Relaxed structures: SiSn

In SiSn, one Sn atom in 12 (next to 3 Si and 1 Sn) was replaced by As or Sb. All runs used one cell of 24 atoms, in which the atoms and the lattice relaxed.

As substituting for Sn (next to 3 Si and 1 Sn) in SiSn (P3m1), 1 in 12, relaxed in PBEsol (VASP):
{"group": "P3m1", "cell": {"a": 8.338, "c": 10.501}, "sites": [["As", "1a", 0, 0, 0.1356], ["Si", "1b", "1/3", "2/3", 0.0566], ["Si", "1b", "1/3", "2/3", 0.8329], ["Si", "1c", "2/3", "1/3", 0.784], ["Si", "3d", 0.1658, 0.3317, 0.7751], ["Si", "3d", 0.3249, 0.1625, 0.0594], ["Si", "3d", 0.3301, 0.165, 0.8361], ["Sn", "1a", 0, 0, 0.3982], ["Sn", "1c", "2/3", "1/3", 0.5356], ["Sn", "3d", 0.0009, 0.5004, 0.1432], ["Sn", "3d", 0.1648, 0.3296, 0.5281], ["Sn", "3d", 0.5008, 0.0017, 0.4104]]}

Sb substituting for Sn (next to 3 Si and 1 Sn) in SiSn (P3m1), 1 in 12, relaxed in PBEsol (VASP):
{"group": "P3m1", "cell": {"a": 8.457, "c": 10.412}, "sites": [["Sb", "1a", 0, 0, 0.1421], ["Si", "1b", "1/3", "2/3", 0.0566], ["Si", "1b", "1/3", "2/3", 0.8312], ["Si", "1c", "2/3", "1/3", 0.785], ["Si", "3d", 0.1665, 0.333, 0.776], ["Si", "3d", 0.3304, 0.1652, 0.8307], ["Si", "3d", 0.3379, 0.169, 0.0561], ["Sn", "1a", 0, 0, 0.4174], ["Sn", "1c", "2/3", "1/3", 0.5355], ["Sn", "3d", 0.0022, 0.5011, 0.1424], ["Sn", "3d", 0.1691, 0.3382, 0.5271], ["Sn", "3d", 0.5025, 0.0049, 0.4116]]}
